Relaxed structures: Sr3SnO

A uniaxial stress strained Sr3SnO along [110]. Positive strain is tensile. The atoms and the rest of the lattice relaxed, so that the only stress is the imposed one.

Sr3SnO (Pm-3m), relaxed in PBE (VASP):
{"group": "Pm-3m", "cell": {"a": 5.179}, "sites": [["O", "1b", 0.5, 0.5, 0.5], ["Sn", "1a", 0, 0, 0], ["Sr", "3c", 0, 0.5, 0.5]]}

Sr3SnO (Pm-3m), relaxed in PBE+D2 (Quantum ESPRESSO):
{"group": "Pm-3m", "cell": {"a": 5.067}, "sites": [["O", "1b", 0.5, 0.5, 0.5], ["Sn", "1a", 0, 0, 0], ["Sr", "3c", 0, 0.5, 0.5]]}

Sr3SnO (Pm-3m), relaxed in PBE+D3(BJ) (CP2K):
{"group": "Pm-3m", "cell": {"a": 5.125}, "sites": [["O", "1b", 0.5, 0.5, 0.5], ["Sn", "1a", 0, 0, 0], ["Sr", "3c", 0, 0.5, 0.5]]}

Sr3SnO (Pm-3m), -1% uniaxial strain along [110], relaxed in PBE (VASP):
{"group": "Cmmm", "cell": {"a": 7.251, "b": 7.33, "c": 5.196}, "sites": [["O", "2c", 0, 0.5, 0.5], ["Sn", "2a", 0, 0, 0], ["Sr", "2b", 0, 0.5, 0], ["Sr", "4f", 0.25, 0.25, 0.5]]}

Sr3SnO (Pm-3m), -1% uniaxial strain along [110], relaxed in PBE+D3(BJ) (CP2K):
{"group": "Cmmm", "cell": {"a": 7.175, "b": 7.257, "c": 5.137}, "sites": [["O", "2c", 0, 0.5, 0.5], ["Sn", "2a", 0, 0, 0], ["Sr", "2b", 0, 0.5, 0], ["Sr", "4f", 0.25, 0.25, 0.5]]}

Sr3SnO (Pm-3m), -2% uniaxial strain along [110], relaxed in PBE (VASP):
{"group": "Cmmm", "cell": {"a": 7.178, "b": 7.34, "c": 5.208}, "sites": [["O", "2c", 0, 0.5, 0.5], ["Sn", "2a", 0, 0, 0], ["Sr", "2b", 0, 0.5, 0], ["Sr", "4f", 0.25, 0.25, 0.5]]}

Sr3SnO (Pm-3m), -2% uniaxial strain along [110], relaxed in PBE+D3(BJ) (CP2K):
{"group": "Cmmm", "cell": {"a": 7.103, "b": 7.268, "c": 5.148}, "sites": [["O", "2c", 0, 0.5, 0.5], ["Sn", "2a", 0, 0, 0], ["Sr", "2b", 0, 0.5, 0], ["Sr", "4f", 0.25, 0.25, 0.5]]}

Sr3SnO (Pm-3m), -3% uniaxial strain along [110], relaxed in PBE (VASP):
{"group": "Cmmm", "cell": {"a": 7.105, "b": 7.351, "c": 5.22}, "sites": [["O", "2c", 0, 0.5, 0.5], ["Sn", "2a", 0, 0, 0], ["Sr", "2b", 0, 0.5, 0], ["Sr", "4f", 0.25, 0.25, 0.5]]}

Sr3SnO (Pm-3m), -3% uniaxial strain along [110], relaxed in PBE+D2 (Quantum ESPRESSO):
{"group": "Cmmm", "cell": {"a": 6.951, "b": 7.193, "c": 5.109}, "sites": [["O", "2c", 0, 0.5, 0.5], ["Sn", "2a", 0, 0, 0], ["Sr", "2b", 0, 0.5, 0], ["Sr", "4f", 0.25, 0.25, 0.5]]}

Sr3SnO (Pm-3m), -3% uniaxial strain along [110], relaxed in r2SCAN (VASP):
{"group": "Cmmm", "cell": {"a": 7.069, "b": 7.316, "c": 5.189}, "sites": [["O", "2c", 0, 0.5, 0.5], ["Sn", "2a", 0, 0, 0], ["Sr", "2b", 0, 0.5, 0], ["Sr", "4f", 0.25, 0.25, 0.5]]}

Sr3SnO (Pm-3m), -3% uniaxial strain along [110], relaxed in PBE+D3(BJ) (CP2K):
{"group": "Cmmm", "cell": {"a": 7.03, "b": 7.28, "c": 5.159}, "sites": [["O", "2c", 0, 0.5, 0.5], ["Sn", "2a", 0, 0, 0], ["Sr", "2b", 0, 0.5, 0], ["Sr", "4f", 0.25, 0.25, 0.5]]}

Sr3SnO (Pm-3m), -3% uniaxial strain along [110], other dimensions held, relaxed in PBE (VASP):
{"group": "Cmmm", "cell": {"a": 7.105, "b": 7.325, "c": 5.179}, "sites": [["O", "2c", 0, 0.5, 0.5], ["Sn", "2a", 0, 0, 0], ["Sr", "2b", 0, 0.5, 0], ["Sr", "4f", 0.25, 0.25, 0.5]]}

Sr3SnO (Pm-3m), -3% uniaxial strain along [110], other dimensions held, relaxed in PBE+D3(BJ) (CP2K):
{"group": "Cmmm", "cell": {"a": 7.03, "b": 7.248, "c": 5.125}, "sites": [["O", "2c", 0, 0.5, 0.5], ["Sn", "2a", 0, 0, 0], ["Sr", "2b", 0, 0.5, 0], ["Sr", "4f", 0.25, 0.25, 0.5]]}
